Relaxed structures: Zn2SSe

Biaxial strain was applied to Zn2SSe in the (0001) plane. Positive strain is tensile. The atoms and the rest of the lattice relaxed, so that the only stress is the imposed one.

Zn2SSe (P3m1), -2.4% biaxial strain in the (0001) plane, relaxed in PBEsol (VASP):
{"group": "P3m1", "cell": {"a": 3.792, "c": 19.388}, "sites": [["S", "1a", 0, 0, 0.1221], ["S", "1b", "1/3", "2/3", 0.9621], ["S", "1c", "2/3", "1/3", 0.4552], ["Se", "1a", 0, 0, 0.6207], ["Se", "1b", "1/3", "2/3", 0.2873], ["Se", "1c", "2/3", "1/3", 0.7943], ["Zn", "1a", 0, 0, 0.0023], ["Zn", "1a", 0, 0, 0.495], ["Zn", "1b", "1/3", "2/3", 0.1619], ["Zn", "1b", "1/3", "2/3", 0.8432], ["Zn", "1c", "2/3", "1/3", 0.3363], ["Zn", "1c", "2/3", "1/3", 0.6696]]}

Zn2SSe (P3m1), -2.4% biaxial strain in the (0001) plane, relaxed in LDA (CP2K):
{"group": "P3m1", "cell": {"a": 3.757, "c": 19.22}, "sites": [["S", "1a", 0, 0, 0.1221], ["S", "1b", "1/3", "2/3", 0.9621], ["S", "1c", "2/3", "1/3", 0.4552], ["Se", "1a", 0, 0, 0.6207], ["Se", "1b", "1/3", "2/3", 0.2873], ["Se", "1c", "2/3", "1/3", 0.7943], ["Zn", "1a", 0, 0, 0.0023], ["Zn", "1a", 0, 0, 0.495], ["Zn", "1b", "1/3", "2/3", 0.1619], ["Zn", "1b", "1/3", "2/3", 0.8433], ["Zn", "1c", "2/3", "1/3", 0.3363], ["Zn", "1c", "2/3", "1/3", 0.6696]]}

Zn2SSe (P3m1), -1.2% biaxial strain in the (0001) plane, relaxed in PBEsol (VASP):
{"group": "P3m1", "cell": {"a": 3.839, "c": 19.235}, "sites": [["S", "1a", 0, 0, 0.1228], ["S", "1b", "1/3", "2/3", 0.9627], ["S", "1c", "2/3", "1/3", 0.4558], ["Se", "1a", 0, 0, 0.6214], ["Se", "1b", "1/3", "2/3", 0.2881], ["Se", "1c", "2/3", "1/3", 0.7949], ["Zn", "1a", 0, 0, 0.0018], ["Zn", "1a", 0, 0, 0.4944], ["Zn", "1b", "1/3", "2/3", 0.1614], ["Zn", "1b", "1/3", "2/3", 0.8425], ["Zn", "1c", "2/3", "1/3", 0.3356], ["Zn", "1c", "2/3", "1/3", 0.6688]]}

Zn2SSe (P3m1), -1.2% biaxial strain in the (0001) plane, relaxed in LDA (CP2K):
{"group": "P3m1", "cell": {"a": 3.804, "c": 19.067}, "sites": [["S", "1a", 0, 0, 0.1227], ["S", "1b", "1/3", "2/3", 0.9627], ["S", "1c", "2/3", "1/3", 0.4557], ["Se", "1a", 0, 0, 0.6214], ["Se", "1b", "1/3", "2/3", 0.2879], ["Se", "1c", "2/3", "1/3", 0.7949], ["Zn", "1a", 0, 0, 0.0017], ["Zn", "1a", 0, 0, 0.4944], ["Zn", "1b", "1/3", "2/3", 0.1614], ["Zn", "1b", "1/3", "2/3", 0.8426], ["Zn", "1c", "2/3", "1/3", 0.3356], ["Zn", "1c", "2/3", "1/3", 0.6689]]}

Zn2SSe (P3m1), +1.2% biaxial strain in the (0001) plane, relaxed in PBEsol (VASP):
{"group": "P3m1", "cell": {"a": 3.932, "c": 18.942}, "sites": [["S", "1a", 0, 0, 0.1241], ["S", "1b", "1/3", "2/3", 0.9637], ["S", "1c", "2/3", "1/3", 0.4567], ["Se", "1a", 0, 0, 0.6227], ["Se", "1b", "1/3", "2/3", 0.2894], ["Se", "1c", "2/3", "1/3", 0.7961], ["Zn", "1a", 0, 0, 0.0009], ["Zn", "1a", 0, 0, 0.4933], ["Zn", "1b", "1/3", "2/3", 0.1604], ["Zn", "1b", "1/3", "2/3", 0.8411], ["Zn", "1c", "2/3", "1/3", 0.3343], ["Zn", "1c", "2/3", "1/3", 0.6675]]}

Zn2SSe (P3m1), +1.2% biaxial strain in the (0001) plane, relaxed in LDA (CP2K):
{"group": "P3m1", "cell": {"a": 3.896, "c": 18.775}, "sites": [["S", "1a", 0, 0, 0.1239], ["S", "1b", "1/3", "2/3", 0.9637], ["S", "1c", "2/3", "1/3", 0.4568], ["Se", "1a", 0, 0, 0.6228], ["Se", "1b", "1/3", "2/3", 0.2893], ["Se", "1c", "2/3", "1/3", 0.7962], ["Zn", "1a", 0, 0, 0.0007], ["Zn", "1a", 0, 0, 0.4933], ["Zn", "1b", "1/3", "2/3", 0.1603], ["Zn", "1b", "1/3", "2/3", 0.8412], ["Zn", "1c", "2/3", "1/3", 0.3343], ["Zn", "1c", "2/3", "1/3", 0.6677]]}

Zn2SSe (P3m1), +2.4% biaxial strain in the (0001) plane, relaxed in PBEsol (VASP):
{"group": "P3m1", "cell": {"a": 3.979, "c": 18.803}, "sites": [["S", "1a", 0, 0, 0.1245], ["S", "1b", "1/3", "2/3", 0.9641], ["S", "1c", "2/3", "1/3", 0.4573], ["Se", "1a", 0, 0, 0.6234], ["Se", "1b", "1/3", "2/3", 0.29], ["Se", "1c", "2/3", "1/3", 0.7966], ["Zn", "1a", 0, 0, 0.0003], ["Zn", "1a", 0, 0, 0.4929], ["Zn", "1b", "1/3", "2/3", 0.1599], ["Zn", "1b", "1/3", "2/3", 0.8404], ["Zn", "1c", "2/3", "1/3", 0.3337], ["Zn", "1c", "2/3", "1/3", 0.6669]]}

Zn2SSe (P3m1), +2.4% biaxial strain in the (0001) plane, relaxed in LDA (CP2K):
{"group": "P3m1", "cell": {"a": 3.942, "c": 18.634}, "sites": [["S", "1a", 0, 0, 0.1244], ["S", "1b", "1/3", "2/3", 0.9641], ["S", "1c", "2/3", "1/3", 0.4572], ["Se", "1a", 0, 0, 0.6234], ["Se", "1b", "1/3", "2/3", 0.2899], ["Se", "1c", "2/3", "1/3", 0.7967], ["Zn", "1a", 0, 0, 0.0002], ["Zn", "1a", 0, 0, 0.4929], ["Zn", "1b", "1/3", "2/3", 0.1598], ["Zn", "1b", "1/3", "2/3", 0.8405], ["Zn", "1c", "2/3", "1/3", 0.3337], ["Zn", "1c", "2/3", "1/3", 0.6671]]}

Zn2SSe (P3m1), +2.4% biaxial strain in the (0001) plane, other dimensions held, relaxed in PBEsol (VASP):
{"group": "P3m1", "cell": {"a": 3.979, "c": 19.087}, "sites": [["S", "1a", 0, 0, 0.1239], ["S", "1b", "1/3", "2/3", 0.9636], ["S", "1c", "2/3", "1/3", 0.4567], ["Se", "1a", 0, 0, 0.623], ["Se", "1b", "1/3", "2/3", 0.2895], ["Se", "1c", "2/3", "1/3", 0.7963], ["Zn", "1a", 0, 0, 0.0008], ["Zn", "1a", 0, 0, 0.4934], ["Zn", "1b", "1/3", "2/3", 0.1603], ["Zn", "1b", "1/3", "2/3", 0.841], ["Zn", "1c", "2/3", "1/3", 0.3341], ["Zn", "1c", "2/3", "1/3", 0.6675]]}

Zn2SSe (P3m1), +2.4% biaxial strain in the (0001) plane, other dimensions held, relaxed in LDA (CP2K):
{"group": "P3m1", "cell": {"a": 3.942, "c": 18.921}, "sites": [["S", "1a", 0, 0, 0.1239], ["S", "1b", "1/3", "2/3", 0.9636], ["S", "1c", "2/3", "1/3", 0.4567], ["Se", "1a", 0, 0, 0.623], ["Se", "1b", "1/3", "2/3", 0.2895], ["Se", "1c", "2/3", "1/3", 0.7963], ["Zn", "1a", 0, 0, 0.0007], ["Zn", "1a", 0, 0, 0.4934], ["Zn", "1b", "1/3", "2/3", 0.1603], ["Zn", "1b", "1/3", "2/3", 0.841], ["Zn", "1c", "2/3", "1/3", 0.3342], ["Zn", "1c", "2/3", "1/3", 0.6675]]}
